Crystal record: NbSiCSn (P3m1)

This crystal was built from GeSiCSn (P3m1; itself made from SiC by substitution) by replacing Ge by Nb.

How was it computed?
PBE: plane-wave DFT, gave the structure
PET-MAD-S 1.6: machine-learned potential, relaxed for itself

Computing times, on virtual CPUs of a shared Intel Xeon (Granite Rapids) server
Method | k-points | One run
PBE | 12×12×3 | 1.8 min on 1 CPU
r2SCAN | 12×12×3 | 52 s on 1 CPU
PET-MAD-S 1.6 | n/a | under 1 s on 1 CPU
One run is the wall time to compute the 8-atom cell from scratch, at fixed geometry with those k-points, plus any analysis of its bands, orbitals and charges, which differs between methods.

The cell's proportions changed by 25% as it relaxed. A machine-learned potential finds that this structure, once disturbed, distorts and gains at least 342 meV per atom. The density of states is a broadened average over interpolated bands, and can be 20% or more from the value at the Fermi level itself. The formation energy's elemental references include diamond-cubic C.

What does the calculation predict?
Formation energy (eV/atom): PBE gives 0.748, PET-MAD-S 1.6 gives 0.723
Volume per atom (Å³): PBE gives 18.60, PET-MAD-S 1.6 gives 18.42
Density of states at E_F (states/eV per atom): PBE gives 0.99

It has no band gap in PBE, and the states at the Fermi level are mainly Nb d.

What is known of its stability?
At 0 K, PET-MAD-S 1.6 finds it unstable, with imaginary vibration at the zone centre (down to 86i cm⁻¹). In PBE it is unstable against its elements.

Where are the atoms?
The crystal is trigonal (P3m1). Its primitive cell in POSCAR format:
NbSiCSn
1.0
3.4675 0 0
-1.7338 3.003 0
0 0 14.2885
C Si Nb Sn
2 2 2 2
Direct
0 0 0.7877
0.3333 0.6667 0.9979
0.6667 0.3333 0.416
0.3333 0.6667 0.1262
0.6667 0.3333 0.2421
0.3333 0.6667 0.5202
0 0 0.9381
0.3333 0.6667 0.7237